Relaxed structures: AlN

The outermost plane of Al on both faces of a (11-20) film of AlN was replaced by Sc, Ga or In. The film has 28 atoms in its cell. They relaxed, at the in-plane lattice that an earlier step gave it.

A (11-20) film of AlN, about 11 Å thick, relaxed in PBE (Quantum ESPRESSO):
28
Lattice="5.028 0 0 0 5.4317 0 0 0 22.3962" pbc="T T F"
N 3.158 0.906 6.515
N 0.644 4.526 6.515
Al 4.937 0.736 6.7
Al 2.423 4.695 6.7
Al 2.533 1.822 8.018
Al 0.019 3.61 8.018
N 0.618 1.813 8.058
N 3.132 3.619 8.058
Al 0.009 0.899 9.643
N 3.117 0.914 9.629
N 0.603 4.517 9.629
Al 2.523 4.532 9.643
N 0.608 1.811 11.198
Al 2.525 1.812 11.198
Al 0.011 3.62 11.198
N 3.122 3.621 11.198
Al 0.009 0.899 12.754
N 3.117 0.914 12.767
N 0.603 4.517 12.767
Al 2.523 4.532 12.754
N 0.618 1.813 14.338
N 3.132 3.619 14.338
Al 2.533 1.822 14.378
Al 0.019 3.61 14.378
Al 4.937 0.736 15.696
Al 2.423 4.695 15.696
N 3.158 0.906 15.882
N 0.644 4.526 15.882

A (11-20) film of AlN, about 11 Å thick, with Sc for the outermost Al, relaxed in PBE (Quantum ESPRESSO):
28
Lattice="5.028 0 0 0 5.4317 0 0 0 22.4007" pbc="T T F"
Sc 0.099 1 6.312
Sc 2.613 4.431 6.312
N 3.014 0.994 6.375
N 0.5 4.438 6.375
Al 2.529 1.79 8.047
Al 0.015 3.642 8.047
N 0.606 1.83 8.106
N 3.12 3.602 8.106
N 3.112 0.898 9.63
Al 5.026 0.906 9.641
N 0.598 4.533 9.63
Al 2.512 4.526 9.641
N 0.595 1.812 11.2
Al 2.511 1.812 11.2
N 3.109 3.619 11.2
Al 5.025 3.62 11.2
N 3.112 0.898 12.77
Al 5.026 0.906 12.76
N 0.598 4.533 12.77
Al 2.512 4.526 12.76
N 0.606 1.83 14.294
N 3.12 3.602 14.294
Al 2.529 1.79 14.354
Al 0.015 3.642 14.354
N 3.014 0.994 16.026
N 0.5 4.438 16.026
Sc 0.099 1 16.089
Sc 2.613 4.431 16.089

A (11-20) film of AlN, about 11 Å thick, with Ga for the outermost Al, relaxed in PBE (Quantum ESPRESSO):
28
Lattice="5.028 0 0 0 5.4317 0 0 0 22.4007" pbc="T T F"
N 3.097 0.973 6.454
N 0.583 4.458 6.454
Ga 4.925 0.758 6.64
Ga 2.411 4.673 6.64
Al 2.537 1.823 8.029
Al 0.023 3.608 8.029
N 0.639 1.826 8.087
N 3.153 3.605 8.087
Al 0.022 0.898 9.647
N 3.135 0.911 9.629
N 0.621 4.521 9.629
Al 2.536 4.534 9.647
N 0.625 1.811 11.2
Al 2.542 1.811 11.2
Al 0.028 3.62 11.2
N 3.139 3.621 11.2
Al 0.022 0.898 12.754
N 3.135 0.911 12.772
N 0.621 4.521 12.772
Al 2.536 4.534 12.754
N 0.639 1.826 14.313
N 3.153 3.605 14.313
Al 2.537 1.823 14.372
Al 0.023 3.608 14.372
Ga 4.925 0.758 15.761
Ga 2.411 4.673 15.761
N 3.097 0.973 15.947
N 0.583 4.458 15.947

A (11-20) film of AlN, about 11 Å thick, with In for the outermost Al, relaxed in PBE (Quantum ESPRESSO):
28
Lattice="5.028 0 0 0 5.4317 0 0 0 22.4007" pbc="T T F"
In 0.023 0.992 6.305
N 2.912 1.124 6.295
N 0.398 4.308 6.295
In 2.537 4.44 6.305
Al 2.543 1.801 8.053
Al 0.029 3.631 8.053
N 0.663 1.866 8.153
N 3.177 3.565 8.153
Al 0.029 0.908 9.647
N 3.149 0.889 9.627
N 0.635 4.543 9.627
Al 2.543 4.524 9.647
N 0.633 1.819 11.2
Al 2.549 1.806 11.2
Al 0.035 3.626 11.2
N 3.147 3.613 11.2
Al 0.029 0.908 12.753
N 3.149 0.889 12.773
N 0.635 4.543 12.773
Al 2.543 4.524 12.753
N 0.663 1.866 14.248
N 3.177 3.565 14.248
Al 2.543 1.801 14.347
Al 0.029 3.631 14.347
In 0.023 0.992 16.096
N 2.912 1.124 16.106
N 0.398 4.308 16.106
In 2.537 4.44 16.096
